Relaxed structures: MgAlGaHfO6

In MgAlGaHfO6, every Ga atom was replaced by Sc or In. Each began in the structure of MgAlGaHfO6, and the atoms and the lattice relaxed within its symmetry.

MgAlGaHfO6 (R3), relaxed in r2SCAN (VASP):
{"group": "R3", "cell": {"a": 5.079, "c": 13.542}, "sites": [["Al", "3a", 0, 0, 0.2075], ["Ga", "3a", 0, 0, 0.7072], ["Hf", "3a", 0, 0, 0.4963], ["Mg", "3a", 0, 0, 0.9957], ["O", "9b", 0.0468, 0.7011, 0.2715], ["O", "9b", 0.0501, 0.3587, 0.7755]]}

MgAlGaHfO6 (R3), relaxed in r2SCAN+rVV10 (VASP):
{"group": "R3", "cell": {"a": 5.07, "c": 13.487}, "sites": [["Al", "3a", 0, 0, 0.2075], ["Ga", "3a", 0, 0, 0.7072], ["Hf", "3a", 0, 0, 0.4958], ["Mg", "3a", 0, 0, 0.9954], ["O", "9b", 0.0467, 0.701, 0.2717], ["O", "9b", 0.0509, 0.3588, 0.7756]]}

MgScAlHfO6 (R3), relaxed in PBEsol (VASP):
{"group": "R3", "cell": {"a": 5.148, "c": 13.967}, "sites": [["Al", "3a", 0, 0, 0.7942], ["Hf", "3a", 0, 0, 0.4998], ["Mg", "3a", 0, 0, 0.0048], ["O", "9b", 0.0058, 0.2939, 0.8903], ["O", "9b", 0.0098, 0.6346, 0.0641], ["Sc", "3a", 0, 0, 0.2905]]}

MgScAlHfO6 (R3), relaxed in r2SCAN+rVV10 (VASP):
{"group": "R3", "cell": {"a": 5.14, "c": 13.952}, "sites": [["Al", "3a", 0, 0, 0.2058], ["Hf", "3a", 0, 0, 0.5003], ["Mg", "3a", 0, 0, 0.9958], ["O", "9b", 0.0392, 0.6978, 0.269], ["O", "9b", 0.0455, 0.3744, 0.7763], ["Sc", "3a", 0, 0, 0.7094]]}

MgScAlHfO6 (R3), relaxed in HSE06 (VASP):
{"group": "R3", "cell": {"a": 5.145, "c": 14.005}, "sites": [["Al", "3a", 0, 0, 0.2056], ["Hf", "3a", 0, 0, 0.5008], ["Mg", "3a", 0, 0, 0.9957], ["O", "9b", 0.0411, 0.6987, 0.2689], ["O", "9b", 0.0444, 0.3731, 0.7764], ["Sc", "3a", 0, 0, 0.7095]]}

MgAlInHfO6 (R3), relaxed in PBEsol (VASP):
{"group": "R3", "cell": {"a": 5.199, "c": 14.076}, "sites": [["Al", "3a", 0, 0, 0.2054], ["Hf", "3a", 0, 0, 0.5032], ["In", "3a", 0, 0, 0.7127], ["Mg", "3a", 0, 0, 0.9959], ["O", "9b", 0.0093, 0.2902, 0.1096], ["O", "9b", 0.0328, 0.6935, 0.2672]]}

MgAlInHfO6 (R3), relaxed in r2SCAN+rVV10 (VASP):
{"group": "R3", "cell": {"a": 5.184, "c": 14.035}, "sites": [["Al", "3a", 0, 0, 0.2054], ["Hf", "3a", 0, 0, 0.5029], ["In", "3a", 0, 0, 0.7126], ["Mg", "3a", 0, 0, 0.9963], ["O", "9b", 0.0091, 0.2898, 0.1095], ["O", "9b", 0.0313, 0.6933, 0.2673]]}

MgScAlHfO6 (R3), held on the lattice of MgAlGaHfO6, relaxed in r2SCAN (VASP):
{"group": "R3", "cell": {"a": 5.079, "c": 13.542}, "sites": [["Al", "3a", 0, 0, 0.2061], ["Hf", "3a", 0, 0, 0.4982], ["Mg", "3a", 0, 0, 0.9951], ["O", "9b", 0.0372, 0.6969, 0.2699], ["O", "9b", 0.0491, 0.376, 0.7762], ["Sc", "3a", 0, 0, 0.7099]]}

MgScAlHfO6 (R3), held on the lattice of MgAlGaHfO6, relaxed in PBEsol (VASP):
{"group": "R3", "cell": {"a": 5.088, "c": 13.533}, "sites": [["Al", "3a", 0, 0, 0.2063], ["Hf", "3a", 0, 0, 0.4978], ["Mg", "3a", 0, 0, 0.9943], ["O", "9b", 0.0399, 0.6978, 0.2701], ["O", "9b", 0.0492, 0.3746, 0.7763], ["Sc", "3a", 0, 0, 0.7099]]}

MgScAlHfO6 (R3), held on the lattice of MgAlGaHfO6, relaxed in r2SCAN+rVV10 (VASP):
{"group": "R3", "cell": {"a": 5.07, "c": 13.487}, "sites": [["Al", "3a", 0, 0, 0.2062], ["Hf", "3a", 0, 0, 0.4978], ["Mg", "3a", 0, 0, 0.9949], ["O", "9b", 0.0369, 0.6967, 0.27], ["O", "9b", 0.0497, 0.3762, 0.7762], ["Sc", "3a", 0, 0, 0.7099]]}

MgScAlHfO6 (R3), held on the lattice of MgAlGaHfO6, relaxed in HSE06 (VASP):
{"group": "R3", "cell": {"a": 5.077, "c": 13.553}, "sites": [["Al", "3a", 0, 0, 0.794], ["Hf", "3a", 0, 0, 0.5016], ["Mg", "3a", 0, 0, 0.0052], ["O", "9b", 0.0068, 0.2917, 0.8904], ["O", "9b", 0.008, 0.6358, 0.0635], ["Sc", "3a", 0, 0, 0.2901]]}
